Relaxed structures: SnSSe

Biaxial strain was applied to SnSSe in the (0001) plane. Positive strain is tensile. The atoms and the rest of the lattice relaxed, so that the only stress is the imposed one.

SnSSe (P3m1), -2.4% biaxial strain in the (0001) plane, relaxed in PBE+D3(BJ):
{"group": "P3m1", "cell": {"a": 3.665, "c": 6.039}, "sites": [["S", "1a", 0, 0, 0.7447], ["Se", "1c", "2/3", "1/3", 0.2634], ["Sn", "1b", "1/3", "2/3", 0.9919]]}

SnSSe (P3m1), -1.2% biaxial strain in the (0001) plane, relaxed in PBE+D3(BJ):
{"group": "P3m1", "cell": {"a": 3.71, "c": 5.978}, "sites": [["S", "1a", 0, 0, 0.7446], ["Se", "1c", "2/3", "1/3", 0.2636], ["Sn", "1b", "1/3", "2/3", 0.9918]]}

SnSSe (P3m1), +1.2% biaxial strain in the (0001) plane, relaxed in PBE+D3(BJ):
{"group": "P3m1", "cell": {"a": 3.8, "c": 5.834}, "sites": [["S", "1a", 0, 0, 0.7435], ["Se", "1c", "2/3", "1/3", 0.2647], ["Sn", "1b", "1/3", "2/3", 0.9918]]}

SnSSe (P3m1), +2.4% biaxial strain in the (0001) plane, relaxed in PBE+D3(BJ):
{"group": "P3m1", "cell": {"a": 3.845, "c": 5.75}, "sites": [["S", "1a", 0, 0, 0.7424], ["Se", "1c", "2/3", "1/3", 0.2658], ["Sn", "1b", "1/3", "2/3", 0.9918]]}

SnSSe (P3m1), +2.4% biaxial strain in the (0001) plane, other dimensions held, relaxed in PBE+D3(BJ):
{"group": "P3m1", "cell": {"a": 3.845, "c": 5.909}, "sites": [["S", "1a", 0, 0, 0.7486], ["Se", "1c", "2/3", "1/3", 0.2595], ["Sn", "1b", "1/3", "2/3", 0.9919]]}
